Relaxed structures: MgZn3O4

The amount of N in MgZn3O4 was varied, by putting it in place of one O atom (site 1 of 4) in cells of 32 and 16 atoms. In each cell the atoms and the lattice relaxed.

MgZn3O4 (Pmc21), relaxed in r2SCAN:
{"group": "Pmc2_1", "cell": {"a": 3.25, "b": 11.217, "c": 5.182}, "sites": [["Mg", "2a", 0, 0.1657, 0.0016], ["O", "2a", 0, 0.1663, 0.6203], ["O", "2a", 0, 0.3326, 0.1181], ["O", "2b", 0.5, 0.0842, 0.1168], ["O", "2b", 0.5, 0.4162, 0.62], ["Zn", "2a", 0, 0.3335, 0.5], ["Zn", "2b", 0.5, 0.083, 0.499], ["Zn", "2b", 0.5, 0.417, 0.003]]}

MgZn3O4 (Pmc21), relaxed in PBEsol:
{"group": "Pmc2_1", "cell": {"a": 3.251, "b": 11.203, "c": 5.186}, "sites": [["Mg", "2a", 0, 0.1657, 0.0015], ["O", "2a", 0, 0.1665, 0.6192], ["O", "2a", 0, 0.3333, 0.1185], ["O", "2b", 0.5, 0.0837, 0.1176], ["O", "2b", 0.5, 0.416, 0.6206], ["Zn", "2a", 0, 0.3337, 0.4997], ["Zn", "2b", 0.5, 0.0831, 0.4987], ["Zn", "2b", 0.5, 0.4172, 0.0029]]}

MgZn3O4 (Pmc21), relaxed in HSE06:
{"group": "Pmc2_1", "cell": {"a": 3.259, "b": 11.258, "c": 5.192}, "sites": [["Mg", "2a", 0, 0.1657, 0.0018], ["O", "2a", 0, 0.1662, 0.6206], ["O", "2a", 0, 0.3321, 0.1178], ["O", "2b", 0.5, 0.0844, 0.1165], ["O", "2b", 0.5, 0.4163, 0.6194], ["Zn", "2a", 0, 0.3332, 0.5003], ["Zn", "2b", 0.5, 0.0828, 0.4994], ["Zn", "2b", 0.5, 0.4167, 0.003]]}

N substituting for O (site 1 of 4) in MgZn3O4 (Pmc21), 6.25% N, spin-polarized, relaxed in r2SCAN:
32
Lattice="-3.2283 -0.0032 -5.2152 3.2283 -0.0032 -5.2152 0 -11.2933 -0.007" pbc="T T T"
O -0.006 -7.522 -9.821
O 0.002 -1.917 -9.795
Zn -1.614 -10.377 -7.816
Zn 0 -7.532 -7.843
Zn -1.614 -4.716 -7.818
Zn 1.614 -4.718 -7.824
Mg 0.011 -1.886 -7.812
O 0.002 -9.403 -7.2
O -1.614 -6.592 -7.204
O 1.614 -6.592 -7.206
O 0.002 -3.764 -7.207
O -1.614 -0.968 -7.23
O 1.614 -0.964 -7.158
Mg 0.019 -9.365 -5.242
Mg 3.21 -9.365 -5.242
Zn -1.614 -6.57 -5.22
Zn 1.614 -6.555 -5.223
Zn 0.001 -3.769 -5.228
Zn -1.614 -0.952 -5.222
Zn 1.614 -0.942 -5.191
N -1.614 -10.436 -4.561
O 1.614 -10.333 -4.602
O 0.006 -7.518 -4.606
O -1.614 -4.711 -4.593
O 1.614 -4.706 -4.587
O -0.002 -1.914 -4.58
Zn -1.614 -10.379 -2.625
Zn 0 -7.528 -2.628
Mg -0.011 -1.883 -2.597
O -0.002 -9.4 -1.985
O -0.002 -3.761 -1.992
Zn -0.001 -3.766 -0.013

N substituting for O (site 1 of 4) in MgZn3O4 (Pmc21), 6.25% N, spin-polarized, relaxed in PBEsol:
32
Lattice="-3.2431 -0.0167 -5.1941 3.2431 -0.0167 -5.1941 0 -11.2569 -0.0362" pbc="T T T"
O -0.011 -7.516 -9.791
O 0.002 -1.934 -9.79
Zn -1.622 -10.36 -7.793
Zn -0.002 -7.525 -7.817
Zn -1.622 -4.719 -7.799
Mg 0.01 -1.893 -7.799
O 0.006 -9.399 -7.187
O -1.622 -6.594 -7.186
O 1.622 -6.597 -7.191
O 0.004 -3.78 -7.2
O -1.622 -0.991 -7.205
O 1.622 -0.96 -7.157
Mg 0.022 -9.372 -5.207
Mg 3.221 -9.372 -5.207
Zn -1.622 -6.576 -5.203
Zn 1.622 -6.551 -5.21
Zn -0.001 -3.775 -5.223
Zn -1.622 -0.926 -5.207
Zn 1.622 -0.946 -5.183
N -1.622 -10.398 -4.582
O 1.622 -10.334 -4.586
O 0.011 -7.5 -4.597
O -1.622 -4.708 -4.595
O 1.622 -4.696 -4.587
O -0.002 -1.918 -4.595
Zn -1.622 -10.327 -2.661
Zn 0.002 -7.508 -2.623
Zn -1.622 -4.708 -2.614
Mg -0.01 -1.876 -2.605
O -0.006 -9.382 -1.992
O -0.004 -3.763 -2.006
Zn 0.001 -3.759 -0.029

N substituting for O (site 1 of 4) in MgZn3O4 (Pmc21), 6.25% N, spin-polarized, relaxed in HSE06:
32
Lattice="-3.2398 -0.0004 -5.228 3.2398 -0.0004 -5.228 0 -11.3357 -0.0008" pbc="T T T"
O -0.005 -7.546 -9.844
O -0.001 -1.918 -9.814
Zn 0 -7.556 -7.857
Zn -1.62 -10.411 -7.833
Zn 1.62 -10.425 -7.828
Zn -1.62 -4.726 -7.834
Zn 1.62 -4.728 -7.84
Mg 0.011 -1.891 -7.831
O -1.62 -0.968 -7.253
O -0.002 -9.433 -7.211
O -1.62 -6.61 -7.222
O 1.62 -6.611 -7.223
O 0.001 -3.771 -7.223
O 1.62 -0.974 -7.174
Mg 0.021 -9.39 -5.255
Mg 3.219 -9.39 -5.255
Zn -1.62 -6.592 -5.23
Zn 1.62 -6.58 -5.232
Zn 0.002 -3.778 -5.236
Zn -1.62 -0.97 -5.242
Zn 1.62 -0.943 -5.201
N -1.62 -10.475 -4.56
O 1.62 -10.362 -4.616
O 0.005 -7.546 -4.616
O -1.62 -4.725 -4.604
O 1.62 -4.723 -4.599
O 0.001 -1.917 -4.586
Zn 0 -7.556 -2.629
Mg -0.011 -1.89 -2.603
O 0.002 -9.433 -1.983
O -0.001 -3.77 -1.995
Zn -0.002 -3.778 -0.008

N substituting for O (site 1 of 4) in MgZn3O4 (Pmc21), 12.5% N, spin-polarized, relaxed in r2SCAN:
16
Lattice="-3.2259 0 0 0 -0.0252 -5.2008 0 -11.3657 -0.0538" pbc="T T T"
Mg 0 -9.411 -5.235
Zn -1.613 -0.956 -5.192
N -1.613 -10.508 -4.588
O 0 -7.561 -4.617
O -1.613 -4.76 -4.61
O 0 -1.972 -4.603
Zn -1.613 -10.46 -2.627
Zn 0 -7.586 -2.643
Zn -1.613 -4.758 -2.628
Mg 0 -1.914 -2.618
O 0 -9.465 -2
O -1.613 -6.638 -2.014
O 0 -3.799 -2.022
O -1.613 -0.989 -1.989
Zn -1.613 -6.585 -0.032
Zn 0 -3.791 -0.043

N substituting for O (site 1 of 4) in MgZn3O4 (Pmc21), 12.5% N, spin-polarized, relaxed in PBEsol:
16
Lattice="-3.2195 0 0 0 -0.0478 -5.2302 0 -11.296 -0.1039" pbc="T T T"
Mg 0 -9.41 -5.276
Zn -1.61 -6.605 -5.287
O 0 -7.544 -4.651
O -1.61 -4.751 -4.661
O 0 -1.979 -4.669
N -1.61 -10.497 -4.617
Zn -1.61 -10.374 -2.696
Zn 0 -7.55 -2.677
Zn -1.61 -4.736 -2.679
Mg 0 -1.892 -2.674
O 0 -3.782 -2.062
O 0 -9.412 -2.016
O -1.61 -6.603 -2.038
O -1.61 -0.984 -2.007
Zn 0 -3.771 -0.086
Zn -1.61 -0.908 -0.031
